Relaxed structures: Ga2V2O7

Films of Ga2V2O7 with (010) faces were cut to different thicknesses. Each has the bulk's composition, and bare surfaces. Indices refer to the conventional cell of the ordered crystal (C2/m). The in-plane lattice was held at the bulk's, and all atoms relaxed.

Ga2V2O7 (C2/m), spin-polarized, relaxed in PBEsol:
{"group": "C2/m", "cell": {"a": 6.017, "b": 8.51, "c": 5.039, "beta": 100.26}, "sites": [["Ga", "4g", 0, 0.1863, 0], ["O", "2d", 0, 0.5, 0.5], ["O", "4i", 0.0699, 0, 0.2588], ["O", "8j", 0.228, 0.3226, 0.1993], ["V", "4i", 0.2438, 0, 0.6062]]}

Ga2V2O7 (C2/m), spin-polarized, relaxed in r2SCAN+rVV10:
{"group": "C2/m", "cell": {"a": 6.029, "b": 8.449, "c": 5.03, "beta": 100.53}, "sites": [["Ga", "4g", 0, 0.186, 0], ["O", "2d", 0, 0.5, 0.5], ["O", "4i", 0.0695, 0, 0.2574], ["O", "8j", 0.2273, 0.3211, 0.1998], ["V", "4i", 0.245, 0, 0.6058]]}

The (010) surface of Ga2V2O7 (C2/m), 4.3 Å film, spin-polarized, relaxed in r2SCAN:
11
Lattice="5.0458 -0.009 0 -1.082 5.9358 0 0 0 16.1699" pbc="T T F"
O 0.554 1.507 6.562
O 3.41 4.419 6.562
Ga -0.541 2.968 6.725
O 2.523 -0.005 8.085
V 1.535 1.467 8.085
O 3.183 2.444 8.085
O 0.781 3.483 8.085
V 2.429 4.46 8.085
Ga -0.541 2.968 9.445
O 0.554 1.507 9.608
O 3.41 4.419 9.608

The (010) surface of Ga2V2O7 (C2/m), 4.3 Å film, spin-polarized, relaxed in PBEsol:
11
Lattice="5.039 -0.0001 0 -1.0701 5.9221 0 0 0 16.1699" pbc="T T F"
O 0.572 1.47 6.588
O 3.397 4.452 6.588
Ga -0.535 2.961 6.708
O 2.52 0 8.085
V 1.54 1.47 8.085
O 3.171 2.454 8.085
O 0.798 3.467 8.085
V 2.429 4.452 8.085
Ga -0.535 2.961 9.462
O 0.572 1.47 9.582
O 3.397 4.452 9.582

The (010) surface of Ga2V2O7 (C2/m), 4.3 Å film, spin-polarized, relaxed in r2SCAN+rVV10:
11
Lattice="5.0295 -0.013 0 -1.0832 5.932 0 0 0 16.1699" pbc="T T F"
O 0.547 1.501 6.562
O 3.399 4.418 6.562
Ga -0.542 2.966 6.723
O 2.515 -0.006 8.085
V 1.526 1.463 8.085
O 3.17 2.441 8.085
O 0.776 3.478 8.085
V 2.42 4.456 8.085
Ga -0.542 2.966 9.447
O 0.547 1.501 9.608
O 3.399 4.418 9.608

The (010) surface of Ga2V2O7 (C2/m), 8.5 Å film, spin-polarized, relaxed in r2SCAN:
22
Lattice="5.0458 -0.009 0 -1.082 5.9358 0 0 0 20.4245" pbc="T T F"
O 0.613 1.62 6.461
O 3.35 4.307 6.461
Ga -0.541 2.968 6.846
O 2.523 -0.005 7.72
V 1.631 1.484 7.936
V 2.333 4.443 7.936
O 3.235 2.469 8.221
O 0.729 3.458 8.221
O 0.693 1.278 9.459
O 3.271 4.649 9.459
Ga -0.541 2.968 9.751
Ga 0 0 10.674
O 3.812 1.681 10.966
O 0.152 4.246 10.966
O 1.27 0.49 12.204
O 2.694 5.437 12.204
V 2.874 1.475 12.488
V 1.09 4.452 12.488
O 1.982 2.963 12.704
Ga 0 0 13.578
O 3.891 1.339 13.963
O 0.072 4.588 13.963

The (010) surface of Ga2V2O7 (C2/m), 8.5 Å film, spin-polarized, relaxed in PBEsol:
22
Lattice="5.039 -0.0001 0 -1.0701 5.9221 0 0 0 20.4245" pbc="T T F"
O 0.639 1.609 6.452
O 3.33 4.313 6.452
Ga -0.535 2.961 6.821
O 2.52 0 7.748
V 1.633 1.493 7.937
V 2.336 4.429 7.937
O 3.23 2.476 8.208
O 0.739 3.446 8.208
O 0.694 1.284 9.453
O 3.275 4.638 9.453
Ga -0.535 2.961 9.748
Ga 0 0 10.676
O 3.81 1.677 10.972
O 0.159 4.245 10.972
O 1.274 0.485 12.217
O 2.695 5.437 12.217
V 2.871 1.468 12.487
V 1.098 4.454 12.487
O 1.984 2.961 12.677
Ga 0 0 13.603
O 3.865 1.352 13.972
O 0.104 4.57 13.972

The (010) surface of Ga2V2O7 (C2/m), 8.5 Å film, spin-polarized, relaxed in r2SCAN+rVV10:
22
Lattice="5.0295 -0.013 0 -1.0832 5.932 0 0 0 20.4245" pbc="T T F"
O 0.608 1.614 6.465
O 3.339 4.305 6.465
Ga -0.542 2.966 6.845
O 2.515 -0.006 7.726
V 1.624 1.481 7.94
V 2.323 4.438 7.94
O 3.224 2.466 8.224
O 0.723 3.454 8.224
O 0.694 1.278 9.465
O 3.253 4.641 9.465
Ga -0.542 2.966 9.75
Ga 0 0 10.675
O 3.794 1.675 10.96
O 0.152 4.244 10.96
O 1.264 0.487 12.201
O 2.682 5.432 12.201
V 2.864 1.472 12.484
V 1.082 4.447 12.484
O 1.973 2.96 12.698
Ga 0 0 13.579
O 3.88 1.339 13.96
O 0.066 4.58 13.96

The (010) surface of Ga2V2O7 (C2/m), 12.8 Å film, spin-polarized, relaxed in r2SCAN:
33
Lattice="5.0458 -0.009 0 -1.082 5.9358 0 0 0 24.679" pbc="T T F"
O 0.607 1.607 6.475
O 3.356 4.319 6.475
Ga -0.541 2.968 6.827
O 2.523 -0.005 7.724
V 1.634 1.48 7.951
V 2.33 4.447 7.951
O 3.239 2.476 8.211
O 0.724 3.451 8.211
O 0.754 1.27 9.505
O 3.21 4.657 9.505
Ga -0.541 2.968 9.714
Ga 0 0 10.736
O 3.801 1.615 10.858
O 0.163 4.311 10.858
O 1.235 0.418 12.34
V 2.807 1.449 12.34
O 1.982 2.963 12.34
V 1.156 4.478 12.34
O 2.728 5.508 12.34
O 3.801 1.615 13.821
O 0.163 4.311 13.821
Ga 0 0 13.943
Ga -0.541 2.968 14.965
O 0.754 1.27 15.174
O 3.21 4.657 15.174
O 3.239 2.476 16.468
O 0.724 3.451 16.468
V 1.634 1.48 16.728
V 2.33 4.447 16.728
O 2.523 -0.005 16.955
Ga -0.541 2.968 17.852
O 0.607 1.607 18.204
O 3.356 4.319 18.204

The (010) surface of Ga2V2O7 (C2/m), 12.8 Å film, spin-polarized, relaxed in PBEsol:
33
Lattice="5.039 -0.0001 0 -1.0701 5.9221 0 0 0 24.679" pbc="T T F"
O 0.631 1.593 6.46
O 3.338 4.329 6.46
Ga -0.535 2.961 6.796
O 2.52 0 7.746
V 1.634 1.49 7.944
V 2.335 4.432 7.944
O 3.233 2.481 8.188
O 0.736 3.441 8.188
O 0.748 1.281 9.488
O 3.22 4.641 9.488
Ga -0.535 2.961 9.707
Ga 0 0 10.728
O 3.79 1.612 10.856
O 0.179 4.31 10.856
O 1.236 0.42 12.34
V 2.803 1.442 12.34
O 1.984 2.961 12.34
V 1.166 4.48 12.34
O 2.733 5.502 12.34
O 3.79 1.612 13.823
O 0.179 4.31 13.823
Ga 0 0 13.951
Ga -0.535 2.961 14.972
O 0.748 1.281 15.191
O 3.22 4.641 15.191
O 3.233 2.481 16.491
O 0.736 3.441 16.491
V 1.634 1.49 16.735
V 2.335 4.432 16.735
O 2.52 0 16.933
Ga -0.535 2.961 17.883
O 0.631 1.593 18.219
O 3.338 4.329 18.219

The (010) surface of Ga2V2O7 (C2/m), 12.8 Å film, spin-polarized, relaxed in r2SCAN+rVV10:
33
Lattice="5.0295 -0.013 0 -1.0832 5.932 0 0 0 24.679" pbc="T T F"
O 0.599 1.598 6.487
O 3.348 4.321 6.487
Ga -0.542 2.966 6.834
O 2.515 -0.006 7.737
V 1.626 1.477 7.962
V 2.32 4.442 7.962
O 3.227 2.473 8.22
O 0.719 3.446 8.22
O 0.757 1.271 9.519
O 3.189 4.648 9.519
Ga -0.542 2.966 9.722
Ga 0 0 10.74
O 3.785 1.609 10.859
O 0.162 4.31 10.859
O 1.227 0.417 12.34
V 2.793 1.444 12.34
O 1.973 2.96 12.34
V 1.154 4.475 12.34
O 2.719 5.502 12.34
O 3.785 1.609 13.82
O 0.162 4.31 13.82
Ga 0 0 13.939
Ga -0.542 2.966 14.957
O 0.757 1.271 15.16
O 3.189 4.648 15.16
O 3.227 2.473 16.459
O 0.719 3.446 16.459
V 1.626 1.477 16.717
V 2.32 4.442 16.717
O 2.515 -0.006 16.942
Ga -0.542 2.966 17.845
O 0.599 1.598 18.192
O 3.348 4.321 18.192
